Relaxed structures: Ti

The outermost plane of Ti on both faces of a (10-10) film of Ti was replaced by Nb, Mo or Ta. The film has 11 atoms in its cell. They relaxed, at the in-plane lattice that an earlier step gave it.

A (10-10) film of Ti, about 14 Å thick, relaxed in PBE (GPAW):
11
Lattice="4.5809 0 0 0 2.832 0 0 0 26.2228" pbc="T T F"
Ti 2.29 1.416 6.647
Ti 0 1.416 7.842
Ti 2.29 0 9.064
Ti 0 1.416 10.497
Ti 2.29 1.416 11.79
Ti 0 0 13.111
Ti 2.29 1.416 14.433
Ti 0 1.416 15.726
Ti 2.29 0 17.159
Ti 0 1.416 18.381
Ti 2.29 1.416 19.576

A (10-10) film of Ti, about 14 Å thick, with Nb for the outermost Ti, spin-polarized, relaxed in PBE (GPAW):
11
Lattice="4.5809 0 0 0 2.832 0 0 0 25.9033" pbc="T T F"
Nb 2.29 1.416 6.468
Ti 0 1.416 7.637
Ti 2.29 0 8.928
Ti 0 1.416 10.354
Ti 2.29 1.416 11.604
Ti 0 0 12.952
Ti 2.29 1.416 14.299
Ti 0 1.416 15.55
Ti 2.29 0 16.975
Ti 0 1.416 18.267
Nb 2.29 1.416 19.435

A (10-10) film of Ti, about 14 Å thick, with Mo for the outermost Ti, relaxed in PBE (GPAW):
11
Lattice="4.5809 0 0 0 2.832 0 0 0 25.9033" pbc="T T F"
Mo 2.29 1.416 6.63
Ti 0 1.416 7.529
Ti 2.29 0 8.958
Ti 0 1.416 10.372
Ti 2.29 1.416 11.576
Ti 0 0 12.952
Ti 2.29 1.416 14.327
Ti 0 1.416 15.532
Ti 2.29 0 16.946
Ti 0 1.416 18.375
Mo 2.29 1.416 19.274

A (10-10) film of Ti, about 14 Å thick, with Ta for the outermost Ti, spin-polarized, relaxed in PBE (GPAW):
11
Lattice="4.5809 0 0 0 2.832 0 0 0 25.9033" pbc="T T F"
Ta 2.29 1.416 6.46
Ti 0 1.416 7.655
Ti 2.29 0 8.906
Ti 0 1.416 10.362
Ti 2.29 1.416 11.607
Ti 0 0 12.952
Ti 2.29 1.416 14.296
Ti 0 1.416 15.541
Ti 2.29 0 16.998
Ti 0 1.416 18.249
Ta 2.29 1.416 19.443
